Relaxed structures: InAl3P4

In InAl3P4, every Al atom was replaced by B or Ga. Each began in the structure of InAl3P4, and the atoms and the lattice relaxed within its symmetry.

InAl3P4 (I-42m), relaxed in PBEsol (VASP):
{"group": "I-42m", "cell": {"a": 5.568, "c": 11.117}, "sites": [["Al", "2a", 0, 0, 0], ["Al", "4d", 0, 0.5, 0.25], ["In", "2b", 0, 0, 0.5], ["P", "8i", 0.2368, 0.2368, 0.8695]]}

InAl3P4 (I-42m), relaxed in LDA (GPAW):
{"group": "I-42m", "cell": {"a": 5.528, "c": 11.038}, "sites": [["Al", "2a", 0, 0, 0], ["Al", "4d", 0, 0.5, 0.25], ["In", "2b", 0, 0, 0.5], ["P", "8i", 0.2373, 0.2373, 0.8697]]}

InB3P4 (I-42m), relaxed in LDA (GPAW):
{"group": "I-42m", "cell": {"a": 4.843, "c": 9.555}, "sites": [["B", "2a", 0, 0, 0], ["B", "4d", 0, 0.5, 0.25], ["In", "2b", 0, 0, 0.5], ["P", "8i", 0.2114, 0.2114, 0.8612]]}

InGa3P4 (I-42m), relaxed in LDA (GPAW):
{"group": "I-42m", "cell": {"a": 5.531, "c": 11.045}, "sites": [["Ga", "2a", 0, 0, 0], ["Ga", "4d", 0, 0.5, 0.25], ["In", "2b", 0, 0, 0.5], ["P", "8i", 0.2384, 0.2384, 0.8704]]}

InGa3P4 (I-42m), held on the lattice of InAl3P4, relaxed in PBEsol (VASP):
{"group": "I-42m", "cell": {"a": 5.568, "c": 11.117}, "sites": [["Ga", "2a", 0, 0, 0], ["Ga", "4d", 0, 0.5, 0.25], ["In", "2b", 0, 0, 0.5], ["P", "8i", 0.2368, 0.2368, 0.8698]]}

InGa3P4 (I-42m), held on the lattice of InAl3P4, relaxed in LDA (GPAW):
{"group": "I-42m", "cell": {"a": 5.528, "c": 11.038}, "sites": [["Ga", "2a", 0, 0, 0], ["Ga", "4d", 0, 0.5, 0.25], ["In", "2b", 0, 0, 0.5], ["P", "8i", 0.2384, 0.2384, 0.8704]]}
